Computed properties of CsVS2O8 (C2/m)

CsVS2O8 was derived from KVS2O8 (C2/m) by replacing K by Cs.

Method
The geometry is from r2SCAN (VASP, 520 eV cutoff) under symmetry constraints. Single-point runs followed with the hybrid HSE06 (VASP). Values from PBEsol (VASP) follow a separate relaxation.

Computing times, on virtual CPUs of a shared Intel Xeon server
Method | k-points | One run
r2SCAN (VASP) | 8×8×4 | 2.9 min on 16 CPUs
PBEsol (VASP) | 8×8×4 | 3.2 min on 8 CPUs
HSE06 (VASP) | 4×4×2 | 21 min on 16 CPUs
One run is the wall time to compute the 12-atom cell from scratch, at fixed geometry with those k-points, plus any analysis of its bands, orbitals and charges, which differs between methods.

The formation energy's elemental references include the S8 molecule. The spins were started parallel, and another order may lie lower.

Properties
Property | r2SCAN | HSE06 | PBEsol
Band gap (eV) | 0.53 | 2.79 | 0.00
Formation energy (eV/atom) | −1.968 | n/a | −1.838
Spin moment per atom (μB) | 0.17 | 0.17 | 0.17
Volume per atom (Å³) | 15.44 | n/a | 15.37

In r2SCAN the valence edge is mainly V d and O p; the conduction edge is mainly V d. PBEsol+DMFT in the program w2dynamics has no result, as its self-consistent loop didn't settle.

Stability
At 0 K, the machine-learned potential PET-OMat-S finds no imaginary vibration in a supercell of 48 atoms.

Structure
The crystal is monoclinic (C2/m). Its primitive cell in extended XYZ format, in Å:
12
Lattice="4.1566 -2.5924 -0.048 4.1566 2.5924 -0.048 -0.6841 0 8.6035" pbc="T T T"
O 1.617 0 4.775
O 6.012 0 3.733
O 2.099 0 7.167
O 5.53 0 1.341
O 4.116 -1.198 2.857
O 3.513 1.198 5.651
O 3.513 -1.198 5.651
O 4.116 1.198 2.857
S 2.634 0 5.825
S 4.995 0 2.682
Cs 0 0 0
V -0.342 0 4.302